Relaxed structures: Mg2Sc2Pd

Films of Mg2Sc2Pd with (110) faces were cut to different thicknesses. Each has the bulk's composition, and bare surfaces. Indices refer to the conventional cell of the ordered crystal (I4/mmm). The in-plane lattice was held at the bulk's, and all atoms relaxed.

Mg2Sc2Pd (I4/mmm), relaxed in r2SCAN (VASP):
{"group": "I4/mmm", "cell": {"a": 3.301, "c": 19.413}, "sites": [["Mg", "4e", 0, 0, 0.1981], ["Pd", "2a", 0, 0, 0], ["Sc", "4e", 0, 0, 0.417]]}

Mg2Sc2Pd (I4/mmm), relaxed in PBEsol (VASP):
{"group": "I4/mmm", "cell": {"a": 3.264, "c": 19.45}, "sites": [["Mg", "4e", 0, 0, 0.1969], ["Pd", "2a", 0, 0, 0], ["Sc", "4e", 0, 0, 0.4176]]}

The (110) surface of Mg2Sc2Pd (I4/mmm), 4.6 Å film, relaxed in r2SCAN (VASP):
10
Lattice="4.6687 0 0 -2.3344 9.7066 0 0 0 15.3077" pbc="T T F"
Sc 0 1.598 6.52
Sc 2.334 8.108 6.52
Mg 2.334 3.825 6.585
Mg 0 5.881 6.585
Pd 2.334 0 6.697
Pd 0 0 8.611
Mg 0 3.825 8.723
Mg 2.334 5.881 8.723
Sc 2.334 1.598 8.787
Sc 0 8.108 8.787

The (110) surface of Mg2Sc2Pd (I4/mmm), 4.6 Å film, relaxed in PBEsol (VASP):
10
Lattice="4.6154 0 0 -2.3077 9.7247 0 0 0 15.3077" pbc="T T F"
Sc 0 1.58 6.523
Sc 2.308 8.145 6.523
Mg 2.308 3.807 6.593
Mg 0 5.918 6.593
Pd 2.308 0 6.711
Pd 0 0 8.596
Mg 0 3.807 8.715
Mg 2.308 5.918 8.715
Sc 2.308 1.58 8.784
Sc 0 8.145 8.784

The (110) surface of Mg2Sc2Pd (I4/mmm), 6.9 Å film, relaxed in r2SCAN (VASP):
15
Lattice="4.6687 0 0 -2.3344 9.7066 0 0 0 17.6154" pbc="T T F"
Sc 0 1.578 6.49
Sc 2.334 8.129 6.49
Mg 2.334 3.86 6.569
Mg 0 5.847 6.569
Pd 2.334 0 6.711
Pd 0 0 8.808
Sc 2.334 1.636 8.808
Mg 0 3.791 8.808
Mg 2.334 5.916 8.808
Sc 0 8.071 8.808
Pd 2.334 0 10.904
Mg 2.334 3.86 11.047
Mg 0 5.847 11.047
Sc 0 1.578 11.126
Sc 2.334 8.129 11.126

The (110) surface of Mg2Sc2Pd (I4/mmm), 6.9 Å film, relaxed in PBEsol (VASP):
15
Lattice="4.6154 0 0 -2.3077 9.7247 0 0 0 17.6154" pbc="T T F"
Sc 0 1.553 6.507
Sc 2.308 8.172 6.507
Mg 2.308 3.839 6.587
Mg 0 5.886 6.587
Pd 2.308 0 6.734
Pd 0 0 8.808
Sc 2.308 1.63 8.808
Mg 0 3.77 8.808
Mg 2.308 5.954 8.808
Sc 0 8.094 8.808
Pd 2.308 0 10.881
Mg 2.308 3.839 11.029
Mg 0 5.886 11.029
Sc 0 1.553 11.108
Sc 2.308 8.172 11.108

The (110) surface of Mg2Sc2Pd (I4/mmm), 9.2 Å film, relaxed in r2SCAN (VASP):
20
Lattice="4.6687 0 0 -2.3344 9.7066 0 0 0 19.923" pbc="T T F"
Sc 0 1.59 6.476
Mg 2.334 3.864 6.534
Mg 0 5.842 6.534
Sc 2.334 8.117 6.476
Pd 2.334 0 6.697
Pd 0 0 8.776
Sc 2.334 1.626 8.782
Mg 0 3.832 8.795
Mg 2.334 5.875 8.795
Sc 0 8.081 8.782
Pd 2.334 0 11.147
Sc 0 1.626 11.141
Mg 2.334 3.832 11.128
Mg 0 5.875 11.128
Sc 2.334 8.081 11.141
Pd 0 0 13.227
Sc 2.334 1.59 13.447
Mg 0 3.864 13.389
Mg 2.334 5.842 13.389
Sc 0 8.117 13.447

The (110) surface of Mg2Sc2Pd (I4/mmm), 9.2 Å film, relaxed in PBEsol (VASP):
20
Lattice="4.6154 0 0 -2.3077 9.7247 0 0 0 19.923" pbc="T T F"
Sc 0 1.569 6.51
Sc 2.308 8.156 6.51
Mg 2.308 3.842 6.569
Mg 0 5.882 6.569
Pd 2.308 0 6.735
Pd 0 0 8.787
Sc 2.308 1.619 8.797
Mg 0 3.814 8.802
Mg 2.308 5.911 8.802
Sc 0 8.106 8.797
Pd 2.308 0 11.136
Sc 0 1.619 11.126
Mg 2.308 3.814 11.121
Mg 0 5.911 11.121
Sc 2.308 8.106 11.126
Pd 0 0 13.188
Sc 2.308 1.569 13.413
Mg 0 3.842 13.354
Mg 2.308 5.882 13.354
Sc 0 8.156 13.413
